Relaxed structures: Cd3Hg4STe6

In Cd3Hg4STe6, one Hg atom in 8 (site 2 of 4) was replaced by Zn or In. All runs used one cell of 28 atoms, in which the atoms and the lattice relaxed.

Cd3Hg4STe6 (P1), relaxed in r2SCAN:
28
Lattice="-7.5886 2.2934 -0.0191 -0.0009 9.1707 0.0001 1.3448 4.5851 -13.5967" pbc="T T T"
Cd 1.338 4.584 -13.588
Cd 1.337 9.17 -13.588
Te -1.426 9.171 -12.955
Te -1.427 13.757 -12.955
Hg -2.102 6.88 -11.423
Hg -2.102 11.465 -11.423
Te -4.938 6.88 -11.104
Te -4.939 11.465 -11.104
Hg -5.815 9.174 -9.68
Hg -5.815 13.759 -9.68
S -0.767 6.877 -9.183
S -0.767 11.462 -9.183
Cd -1.321 4.584 -8.037
Cd -1.321 9.17 -8.037
Te -4.096 4.585 -7.395
Te -4.097 9.17 -7.395
Hg -4.716 6.879 -5.853
Hg -4.716 11.464 -5.853
Te 0.04 4.586 -5.528
Te 0.039 9.172 -5.528
Hg -0.652 2.295 -4.027
Hg -0.653 6.88 -4.027
Te -3.409 2.291 -3.355
Te -3.41 6.876 -3.355
Cd -4.121 4.584 -1.858
Cd -4.121 9.169 -1.858
Te -6.92 4.585 -1.513
Te -6.921 9.171 -1.513

Cd3Hg4STe6 (P1), relaxed in PBEsol:
28
Lattice="-7.5206 2.2677 -0.013 -0.0014 9.066 -0.0004 1.3433 4.5333 -13.4886" pbc="T T T"
Cd 1.34 4.533 -13.476
Cd 1.339 9.066 -13.476
Te -1.398 9.068 -12.856
Te -1.399 13.601 -12.856
Hg -2.067 6.803 -11.329
Hg -2.068 11.336 -11.329
Te -4.876 6.802 -11.013
Te -4.877 11.335 -11.013
Hg -5.762 9.07 -9.601
Hg -5.762 13.603 -9.601
S -0.753 6.797 -9.112
S -0.754 11.33 -9.112
Cd -1.308 4.531 -7.967
Cd -1.308 9.064 -7.967
Te -4.06 4.533 -7.338
Te -4.06 9.066 -7.338
Hg -4.681 6.8 -5.804
Hg -4.681 11.333 -5.804
Te 0.039 4.534 -5.481
Te 0.038 9.067 -5.481
Hg -0.644 2.268 -3.981
Hg -0.644 6.801 -3.982
Te -3.377 2.265 -3.332
Te -3.378 6.798 -3.332
Cd -4.078 4.532 -1.84
Cd -4.079 9.065 -1.84
Te -6.852 4.534 -1.495
Te -6.852 9.067 -1.495

Cd3Hg4STe6 (P1), relaxed in HSEsol:
28
Lattice="-7.483 2.2619 -0.0123 -0.0006 9.0454 0.0012 1.3375 4.5209 -13.4272" pbc="T T T"
Cd 1.33 4.521 -13.417
Cd 1.33 9.044 -13.416
Te -1.399 9.044 -12.789
Te -1.399 13.567 -12.789
Hg -2.058 6.783 -11.279
Hg -2.058 11.306 -11.279
Te -4.854 6.784 -10.957
Te -4.854 11.306 -10.957
Hg -5.719 9.045 -9.555
Hg -5.72 13.568 -9.555
S -0.743 6.782 -9.075
S -0.743 11.305 -9.075
Cd -1.298 4.521 -7.93
Cd -1.298 9.043 -7.929
Te -4.041 4.522 -7.295
Te -4.041 9.045 -7.294
Hg -4.657 6.783 -5.778
Hg -4.657 11.306 -5.777
Te 0.04 4.522 -5.448
Te 0.039 9.045 -5.448
Hg -0.638 2.261 -3.967
Hg -0.639 6.784 -3.967
Te -3.359 2.261 -3.32
Te -3.359 6.784 -3.32
Cd -4.058 4.523 -1.836
Cd -4.058 9.045 -1.836
Te -6.823 4.524 -1.49
Te -6.823 9.046 -1.489

Zn substituting for Hg (site 2 of 4) in Cd3Hg4STe6 (P1), 1 in 8, relaxed in r2SCAN:
28
Lattice="-7.5501 2.2788 -0.0111 0.001 9.1185 0.001 1.3527 4.5578 -13.535" pbc="T T T"
Cd -6.187 11.406 -13.493
Te -1.408 9.14 -12.911
Te -1.426 13.655 -12.941
Hg -2.088 6.832 -11.416
Hg -2.09 11.408 -11.347
Te -4.914 6.825 -11.045
Te -4.912 11.409 -10.972
Hg -5.765 9.094 -9.58
Hg -5.779 13.703 -9.538
S -0.77 6.833 -9.161
S -0.785 11.4 -9.101
Cd -1.315 4.58 -7.962
Cd -1.343 9.095 -7.99
Te -4.1 9.009 -7.261
Te -4.079 4.66 -7.245
Zn -4.711 6.836 -5.852
Hg -4.678 11.389 -5.815
Te 0.196 4.564 -5.533
Te 0.049 9.119 -5.507
Hg -0.577 2.312 -4.015
Hg -0.663 6.815 -4.037
Te -3.452 6.825 -3.515
Te -3.337 2.287 -3.344
Cd -4.08 4.59 -1.89
Cd -4.095 9.083 -1.927
Te -6.863 4.569 -1.476
Te -6.889 9.104 -1.521
Cd -0.013 9.106 -0.002

Zn substituting for Hg (site 2 of 4) in Cd3Hg4STe6 (P1), 1 in 8, relaxed in PBEsol:
28
Lattice="-7.4834 2.2534 -0.0077 0.0006 9.0157 0.0011 1.3466 4.5062 -13.4281" pbc="T T T"
Cd -6.125 11.278 -13.381
Te -1.386 9.036 -12.812
Te -1.403 13.503 -12.841
Hg -2.058 6.755 -11.316
Hg -2.057 11.279 -11.254
Te -4.857 6.75 -10.96
Te -4.854 11.279 -10.889
Hg -5.718 8.993 -9.506
Hg -5.732 13.547 -9.471
S -0.759 6.756 -9.088
S -0.772 11.271 -9.03
Cd -1.305 4.527 -7.892
Cd -1.334 8.993 -7.918
Te -4.047 4.606 -7.197
Te -4.069 8.91 -7.208
Zn -4.67 6.758 -5.8
Hg -4.643 11.265 -5.772
Te 0.191 4.511 -5.487
Te 0.047 9.017 -5.46
Hg -0.58 2.285 -3.973
Hg -0.65 6.737 -3.994
Te -3.415 6.747 -3.484
Te -3.312 2.262 -3.322
Cd -4.041 4.539 -1.869
Cd -4.053 8.981 -1.906
Te -6.799 4.518 -1.465
Te -6.822 9.002 -1.507
Cd -0.011 9.004 0.001

Zn substituting for Hg (site 2 of 4) in Cd3Hg4STe6 (P1), 1 in 8, relaxed in HSEsol:
28
Lattice="-7.4483 2.249 -0.0068 0.0005 8.9978 0.0018 1.3414 4.4963 -13.3743" pbc="T T T"
Cd -6.1 11.254 -13.331
Te -1.387 9.013 -12.753
Te -1.4 13.477 -12.778
Hg -2.049 6.739 -11.269
Hg -2.048 11.252 -11.216
Te -4.835 6.736 -10.909
Te -4.832 11.254 -10.846
Hg -5.679 8.975 -9.469
Hg -5.688 13.514 -9.437
S -0.748 6.743 -9.054
S -0.759 11.249 -9.004
Cd -1.295 4.515 -7.864
Cd -1.32 8.978 -7.888
Te -4.028 4.591 -7.166
Te -4.047 8.901 -7.178
Zn -4.651 6.747 -5.775
Hg -4.624 11.242 -5.752
Te 0.177 4.501 -5.454
Te 0.046 8.997 -5.43
Hg -0.58 2.275 -3.958
Hg -0.645 6.724 -3.977
Te -3.394 6.737 -3.46
Te -3.3 2.258 -3.313
Cd -4.022 4.528 -1.864
Cd -4.033 8.967 -1.896
Te -6.773 4.509 -1.461
Te -6.793 8.986 -1.497
Cd -0.012 8.988 0.002

In substituting for Hg (site 2 of 4) in Cd3Hg4STe6 (P1), 1 in 8, relaxed in r2SCAN:
28
Lattice="-7.6655 2.3161 -0.0006 -0.0278 9.1722 0.0476 1.3558 4.511 -13.6174" pbc="T T T"
Cd 1.351 4.51 -13.582
Cd 1.337 9.093 -13.546
Te -1.437 9.128 -12.977
Te -1.45 13.681 -12.95
Hg -2.137 6.799 -11.471
Hg -2.16 11.382 -11.395
Te -4.976 6.82 -11.093
Te -4.997 11.441 -11.052
Hg -5.955 9.103 -9.757
Hg -5.989 13.704 -9.649
S -0.807 6.847 -9.196
S -0.849 11.434 -9.132
Cd -1.328 4.562 -8.058
Cd -1.366 9.109 -8.029
Te -4.135 4.569 -7.389
Te -4.177 9.159 -7.386
In -4.807 6.856 -5.86
Hg -4.807 11.422 -5.746
Te 0.034 4.56 -5.503
Te 0.022 9.162 -5.521
Hg -0.622 2.199 -3.955
Hg -0.602 6.889 -3.965
Te -3.441 6.907 -3.366
Te -3.407 2.32 -3.347
Cd -4.164 4.592 -1.834
Cd -4.185 9.199 -1.808
Te -6.958 4.622 -1.454
Te -6.986 9.2 -1.436

In substituting for Hg (site 2 of 4) in Cd3Hg4STe6 (P1), 1 in 8, relaxed in PBEsol:
28
Lattice="-7.5891 2.2954 0.002 -0.0324 9.0741 0.0572 1.3399 4.4471 -13.4858" pbc="T T T"
Cd 1.331 4.443 -13.451
Cd 1.316 8.976 -13.405
Te -1.431 9.016 -12.845
Te -1.447 13.527 -12.819
Hg -2.11 6.713 -11.346
Hg -2.135 11.252 -11.279
Te -4.923 6.747 -10.989
Te -4.944 11.303 -10.939
Hg -5.881 8.993 -9.62
Hg -5.912 13.551 -9.549
S -0.791 6.762 -9.11
S -0.825 11.296 -9.05
Cd -1.314 4.494 -7.987
Cd -1.344 9 -7.943
Te -4.094 4.499 -7.334
Te -4.128 9.072 -7.313
In -4.768 6.772 -5.801
Hg -4.782 11.298 -5.686
Te 0.009 4.514 -5.45
Te 0.008 9.063 -5.449
Hg -0.624 2.189 -3.913
Hg -0.62 6.805 -3.914
Te -3.382 2.296 -3.32
Te -3.413 6.834 -3.314
Cd -4.128 4.537 -1.811
Cd -4.156 9.102 -1.782
Te -6.895 4.577 -1.433
Te -6.927 9.104 -1.411
